Relaxed structures: CrMnTe2

Films of CrMnTe2 with (11-20) faces were cut to different thicknesses. Each has the bulk's composition, and bare surfaces. Indices refer to the conventional cell of the ordered crystal (R3m). On the cubic axes of the simpler crystal in which Cr and Mn aren't told apart, (11-20) is of the type {110}. The in-plane lattice was held at the bulk's, and all atoms relaxed.

The (11-20) surface of CrMnTe2 (R3m), 4.4 Å film, spin-polarized, relaxed in PBE (GPAW):
8
Lattice="7.7958 0.0014 0 -2.5096 7.2363 0 0 0 15.2161" pbc="T T F"
Te 6.464 0.609 6.468
Te 0.578 5.198 6.512
Cr 3.955 0.374 7.484
Mn -1.747 6.485 7.554
Mn -0.492 2.866 7.662
Cr 2.701 3.992 7.732
Te 1.833 1.58 8.704
Te 5.21 4.227 8.748

The (11-20) surface of CrMnTe2 (R3m), 6.6 Å film, spin-polarized, relaxed in PBE (GPAW):
12
Lattice="7.7958 0.0014 0 -2.5096 7.2363 0 0 0 17.4321" pbc="T T F"
Te 6.535 0.881 6.215
Te 1.203 4.541 6.541
Cr 1.717 7.076 7.085
Mn -1.031 3.269 7.3
Mn 7.502 0.525 8.716
Te 2.432 1.028 8.716
Cr 2.486 3.737 8.716
Te 5.025 4.792 8.716
Mn -1.031 3.269 10.132
Cr 1.717 7.076 10.347
Te 1.203 4.541 10.891
Te 6.535 0.881 11.217

The (11-20) surface of CrMnTe2 (R3m), 8.9 Å film, spin-polarized, relaxed in PBE (GPAW):
16
Lattice="7.7958 0.0014 0 -2.5096 7.2363 0 0 0 19.6482" pbc="T T F"
Te 0.981 5.073 6.659
Te 6.41 0.853 6.794
Mn -0.735 3.284 7.779
Cr 2.278 3.687 8.429
Cr 2.241 6.755 8.536
Te 4.825 4.55 8.809
Mn 0.003 0.053 8.895
Te 2.498 1.078 8.948
Te 1.243 4.696 10.7
Te 6.08 0.932 10.839
Mn -1.252 3.671 10.753
Cr 3.496 3.137 11.112
Cr 3.532 0.069 11.219
Mn -1.989 6.902 11.869
Te 5.155 4.471 12.855
Te 2.236 1.455 12.989
